Computed properties of Fe2Ni3Ag (P4/mmm)

This crystal was built from Fe2Ni3Cu (P4/mmm) by replacing Cu by Ag.

Method
Our DFT code relaxed the cell in PBEsol, with our DFT code's soft PAW datasets, plane waves to 420 eV, Gaussian smearing of 0.1 eV. That geometry also served for MS-PBEl (VASP). A copy was also relaxed with r2SCAN (our DFT code).

Computing times, on virtual CPUs of a shared AMD EPYC server
Method | k-points | One run
PBEsol (our DFT code) | 16×16×4 | 77 s on 1 CPU
MS-PBEl (VASP) | 16×16×4 | not given
r2SCAN (our DFT code) | 16×16×4 | 58 s on 1 CPU
PBEsol+DMFT (w2dynamics) | 20×20×6 | not given
One run is the wall time to compute the 6-atom cell from scratch, at fixed geometry with those k-points, plus any analysis of its bands, orbitals and charges, which differs between methods. DMFT's k-points and times are for primitive cells, which can have fewer atoms, and one run covers its bands and all the iterations of its loop.

MS-PBEl is a meta-GGA “made simple”, meant for molecules on metals. The density of states is a broadened average over interpolated bands, and can be 20% or more from the value at the Fermi level itself. Bulk Fe2Ni3Ag was computed with parallel spins. At its relaxed geometry under PBEsol, the lower of two antiparallel starts ends within 15 meV per magnetic atom, so the true order is left open.

Structure
The crystal is tetragonal (P4/mmm). Its primitive cell in extended XYZ format, in Å:
6
Lattice="2.5616 0 0 0 2.5616 0 0 0 10.7122" pbc="T T T"
Fe 0 0 1.697
Fe 0 0 9.015
Ni 1.281 1.281 0
Ni 1.281 1.281 3.339
Ni 1.281 1.281 7.374
Ag 0 0 5.356

Properties
Property | PBEsol | MS-PBEl | r2SCAN
Formation energy (eV/atom) | 0.071 | n/a | 0.049
Spin moment per atom (μB) | 1.14 | 1.25 | 1.37
Volume per atom (Å³) | 11.72 | n/a | 12.25
Bulk modulus (GPa) | 191 | n/a | 161
Density of states at E_F (states/eV per atom) | 0.78 | 0.72 | 0.67
Shear modulus (GPa) | 76 | n/a | 51
Debye temperature from elasticity (K) | 420 | n/a | 347
Highest phonon at Γ (cm⁻¹) | 291 | n/a | 269

It has no band gap in PBEsol, and the states at the Fermi level are mainly Ni d and Fe d. The hybrid HSE06 in our DFT code has no result, as it relaxes the crystal to another structure. The hybrid HSEsol in our DFT code has no result, as it relaxes the crystal to another structure. Dynamical mean-field theory (PBEsol+DMFT in w2dynamics; U = 6.6 eV and J = 0.82 eV on Fe d; U = 8.5 eV and J = 0.93 eV on Ni d) describes the paramagnet at 600 K. Such results depend on U and J. The paramagnet is a bad metal, in which d electrons of Fe scatter too strongly to form quasiparticles, so it has no mass enhancement. It has unscreened d moments of up to 2.2 μB.

Stability
At 0 K, PBEsol finds no imaginary vibration at the zone centre. In PBEsol it is unstable against its elements.